Relaxed structures: Ti5MoCo4

In Ti5MoCo4, one Ti atom in 20 (site 2 of 3) was replaced by Zr or Hf. All runs used one cell of 40 atoms, in which the atoms and the lattice relaxed.

Ti5MoCo4 (P4/mmm), relaxed in HSE06:
{"group": "P4/mmm", "cell": {"a": 3.024, "c": 14.613}, "sites": [["Co", "2h", 0.5, 0.5, 0.0955], ["Co", "2h", 0.5, 0.5, 0.2855], ["Mo", "1d", 0.5, 0.5, 0.5], ["Ti", "1a", 0, 0, 0], ["Ti", "2g", 0, 0, 0.1951], ["Ti", "2g", 0, 0, 0.3951]]}

Ti5MoCo4 (P4/mmm), relaxed in HSE12s:
{"group": "P4/mmm", "cell": {"a": 3.016, "c": 14.736}, "sites": [["Co", "2h", 0.5, 0.5, 0.0965], ["Co", "2h", 0.5, 0.5, 0.2872], ["Mo", "1d", 0.5, 0.5, 0.5], ["Ti", "1a", 0, 0, 0], ["Ti", "2g", 0, 0, 0.1937], ["Ti", "2g", 0, 0, 0.3955]]}

Zr substituting for Ti (site 2 of 3) in Ti5MoCo4 (P4/mmm), 1 in 20, relaxed in r2SCAN:
{"group": "I4mm", "cell": {"a": 6.083, "c": 29.397}, "sites": [["Co", "8c", 0.2415, 0.2415, 0.5469], ["Co", "8c", 0.2422, 0.2422, 0.645], ["Co", "8c", 0.2493, 0.2493, 0.9513], ["Co", "8c", 0.2498, 0.2498, 0.3563], ["Mo", "8c", 0.2499, 0.2499, 0.7505], ["Ti", "2a", 0, 0, 0.1986], ["Ti", "2a", 0, 0, 0.3036], ["Ti", "2a", 0, 0, 0.4021], ["Ti", "2a", 0, 0, 0.4989], ["Ti", "2a", 0, 0, 0.5974], ["Ti", "2a", 0, 0, 0.6974], ["Ti", "2a", 0, 0, 0.8032], ["Ti", "2a", 0, 0, 0.902], ["Ti", "2a", 0, 0, 0.9982], ["Ti", "4b", 0, 0.5, 0.0976], ["Ti", "4b", 0, 0.5, 0.1973], ["Ti", "4b", 0, 0.5, 0.3034], ["Ti", "4b", 0, 0.5, 0.4024], ["Ti", "4b", 0, 0.5, 0.4998], ["Zr", "2a", 0, 0, 0.0973]]}

Zr substituting for Ti (site 2 of 3) in Ti5MoCo4 (P4/mmm), 1 in 20, relaxed in PBEsol:
{"group": "I4mm", "cell": {"a": 6.044, "c": 29.162}, "sites": [["Co", "8c", 0.2414, 0.2414, 0.547], ["Co", "8c", 0.2421, 0.2421, 0.6454], ["Co", "8c", 0.2492, 0.2492, 0.9511], ["Co", "8c", 0.2498, 0.2498, 0.3559], ["Mo", "8c", 0.2499, 0.2499, 0.7506], ["Ti", "2a", 0, 0, 0.1985], ["Ti", "2a", 0, 0, 0.3036], ["Ti", "2a", 0, 0, 0.402], ["Ti", "2a", 0, 0, 0.4989], ["Ti", "2a", 0, 0, 0.5975], ["Ti", "2a", 0, 0, 0.6974], ["Ti", "2a", 0, 0, 0.8033], ["Ti", "2a", 0, 0, 0.9019], ["Ti", "2a", 0, 0, 0.9982], ["Ti", "4b", 0, 0.5, 0.0977], ["Ti", "4b", 0, 0.5, 0.1973], ["Ti", "4b", 0, 0.5, 0.3035], ["Ti", "4b", 0, 0.5, 0.4023], ["Ti", "4b", 0, 0.5, 0.4997], ["Zr", "2a", 0, 0, 0.0973]]}

Zr substituting for Ti (site 2 of 3) in Ti5MoCo4 (P4/mmm), 1 in 20, relaxed in HSE06:
{"group": "I4mm", "cell": {"a": 6.076, "c": 29.292}, "sites": [["Co", "8c", 0.2395, 0.2395, 0.5469], ["Co", "8c", 0.2422, 0.2422, 0.6439], ["Co", "8c", 0.2493, 0.2493, 0.4518], ["Co", "8c", 0.2498, 0.2498, 0.3572], ["Mo", "8c", 0.2499, 0.2499, 0.7505], ["Ti", "2a", 0, 0, 0.1992], ["Ti", "2a", 0, 0, 0.3028], ["Ti", "2a", 0, 0, 0.402], ["Ti", "2a", 0, 0, 0.499], ["Ti", "2a", 0, 0, 0.5975], ["Ti", "2a", 0, 0, 0.698], ["Ti", "2a", 0, 0, 0.8024], ["Ti", "2a", 0, 0, 0.902], ["Ti", "2a", 0, 0, 0.9979], ["Ti", "4b", 0, 0.5, 0.0001], ["Ti", "4b", 0, 0.5, 0.0977], ["Ti", "4b", 0, 0.5, 0.1979], ["Ti", "4b", 0, 0.5, 0.3026], ["Ti", "4b", 0, 0.5, 0.4024], ["Zr", "2a", 0, 0, 0.097]]}

Zr substituting for Ti (site 2 of 3) in Ti5MoCo4 (P4/mmm), 1 in 20, relaxed in HSE12s:
{"group": "I4mm", "cell": {"a": 6.06, "c": 29.547}, "sites": [["Co", "8c", 0.2394, 0.2394, 0.5474], ["Co", "8c", 0.243, 0.243, 0.6447], ["Co", "8c", 0.2493, 0.2493, 0.4513], ["Co", "8c", 0.2499, 0.2499, 0.3563], ["Mo", "8c", 0.2499, 0.2499, 0.7504], ["Ti", "2a", 0, 0, 0.1992], ["Ti", "2a", 0, 0, 0.3025], ["Ti", "2a", 0, 0, 0.4029], ["Ti", "2a", 0, 0, 0.499], ["Ti", "2a", 0, 0, 0.5973], ["Ti", "2a", 0, 0, 0.6983], ["Ti", "2a", 0, 0, 0.8022], ["Ti", "2a", 0, 0, 0.9028], ["Ti", "2a", 0, 0, 0.9981], ["Ti", "4b", 0, 0.5, 0], ["Ti", "4b", 0, 0.5, 0.097], ["Ti", "4b", 0, 0.5, 0.198], ["Ti", "4b", 0, 0.5, 0.3023], ["Ti", "4b", 0, 0.5, 0.4031], ["Zr", "2a", 0, 0, 0.0965]]}

Hf substituting for Ti (site 2 of 3) in Ti5MoCo4 (P4/mmm), 1 in 20, relaxed in r2SCAN:
{"group": "I4mm", "cell": {"a": 6.079, "c": 29.393}, "sites": [["Co", "8c", 0.2433, 0.2433, 0.5471], ["Co", "8c", 0.2434, 0.2434, 0.6448], ["Co", "8c", 0.2495, 0.2495, 0.9514], ["Co", "8c", 0.2499, 0.2499, 0.3563], ["Hf", "2a", 0, 0, 0.0973], ["Mo", "8c", 0.2499, 0.2499, 0.7505], ["Ti", "2a", 0, 0, 0.1983], ["Ti", "2a", 0, 0, 0.3035], ["Ti", "2a", 0, 0, 0.4022], ["Ti", "2a", 0, 0, 0.499], ["Ti", "2a", 0, 0, 0.5974], ["Ti", "2a", 0, 0, 0.6974], ["Ti", "2a", 0, 0, 0.8033], ["Ti", "2a", 0, 0, 0.902], ["Ti", "2a", 0, 0, 0.9983], ["Ti", "4b", 0, 0.5, 0.0976], ["Ti", "4b", 0, 0.5, 0.1973], ["Ti", "4b", 0, 0.5, 0.3034], ["Ti", "4b", 0, 0.5, 0.4024], ["Ti", "4b", 0, 0.5, 0.4997]]}

Hf substituting for Ti (site 2 of 3) in Ti5MoCo4 (P4/mmm), 1 in 20, relaxed in PBEsol:
{"group": "I4mm", "cell": {"a": 6.04, "c": 29.161}, "sites": [["Co", "8c", 0.243, 0.243, 0.5472], ["Co", "8c", 0.2432, 0.2432, 0.6452], ["Co", "8c", 0.2494, 0.2494, 0.9513], ["Co", "8c", 0.2498, 0.2498, 0.3559], ["Hf", "2a", 0, 0, 0.0973], ["Mo", "8c", 0.2499, 0.2499, 0.7505], ["Ti", "2a", 0, 0, 0.1983], ["Ti", "2a", 0, 0, 0.3036], ["Ti", "2a", 0, 0, 0.4021], ["Ti", "2a", 0, 0, 0.499], ["Ti", "2a", 0, 0, 0.5975], ["Ti", "2a", 0, 0, 0.6974], ["Ti", "2a", 0, 0, 0.8033], ["Ti", "2a", 0, 0, 0.9019], ["Ti", "2a", 0, 0, 0.9983], ["Ti", "4b", 0, 0.5, 0.0977], ["Ti", "4b", 0, 0.5, 0.1973], ["Ti", "4b", 0, 0.5, 0.3035], ["Ti", "4b", 0, 0.5, 0.4023], ["Ti", "4b", 0, 0.5, 0.4997]]}

Hf substituting for Ti (site 2 of 3) in Ti5MoCo4 (P4/mmm), 1 in 20, relaxed in HSE06:
{"group": "I4mm", "cell": {"a": 6.072, "c": 29.295}, "sites": [["Co", "8c", 0.2408, 0.2408, 0.5469], ["Co", "8c", 0.2429, 0.2429, 0.6438], ["Co", "8c", 0.2493, 0.2493, 0.4518], ["Co", "8c", 0.2498, 0.2498, 0.3572], ["Hf", "2a", 0, 0, 0.097], ["Mo", "8c", 0.2499, 0.2499, 0.7504], ["Ti", "2a", 0, 0, 0.199], ["Ti", "2a", 0, 0, 0.3028], ["Ti", "2a", 0, 0, 0.402], ["Ti", "2a", 0, 0, 0.499], ["Ti", "2a", 0, 0, 0.5975], ["Ti", "2a", 0, 0, 0.698], ["Ti", "2a", 0, 0, 0.8025], ["Ti", "2a", 0, 0, 0.902], ["Ti", "2a", 0, 0, 0.998], ["Ti", "4b", 0, 0.5, 0.0977], ["Ti", "4b", 0, 0.5, 0.198], ["Ti", "4b", 0, 0.5, 0.3026], ["Ti", "4b", 0, 0.5, 0.4023], ["Ti", "4b", 0, 0.5, 0.5]]}

Hf substituting for Ti (site 2 of 3) in Ti5MoCo4 (P4/mmm), 1 in 20, relaxed in HSE12s:
{"group": "I4mm", "cell": {"a": 6.056, "c": 29.547}, "sites": [["Co", "8c", 0.2405, 0.2405, 0.5475], ["Co", "8c", 0.2437, 0.2437, 0.6445], ["Co", "8c", 0.2491, 0.2491, 0.4513], ["Co", "8c", 0.25, 0.25, 0.3563], ["Hf", "2a", 0, 0, 0.0966], ["Mo", "8c", 0.25, 0.25, 0.7504], ["Ti", "2a", 0, 0, 0.1991], ["Ti", "2a", 0, 0, 0.3025], ["Ti", "2a", 0, 0, 0.4028], ["Ti", "2a", 0, 0, 0.499], ["Ti", "2a", 0, 0, 0.5972], ["Ti", "2a", 0, 0, 0.6983], ["Ti", "2a", 0, 0, 0.8022], ["Ti", "2a", 0, 0, 0.9029], ["Ti", "2a", 0, 0, 0.9983], ["Ti", "4b", 0, 0.5, 0.097], ["Ti", "4b", 0, 0.5, 0.198], ["Ti", "4b", 0, 0.5, 0.3024], ["Ti", "4b", 0, 0.5, 0.4031], ["Ti", "4b", 0, 0.5, 0.4999]]}
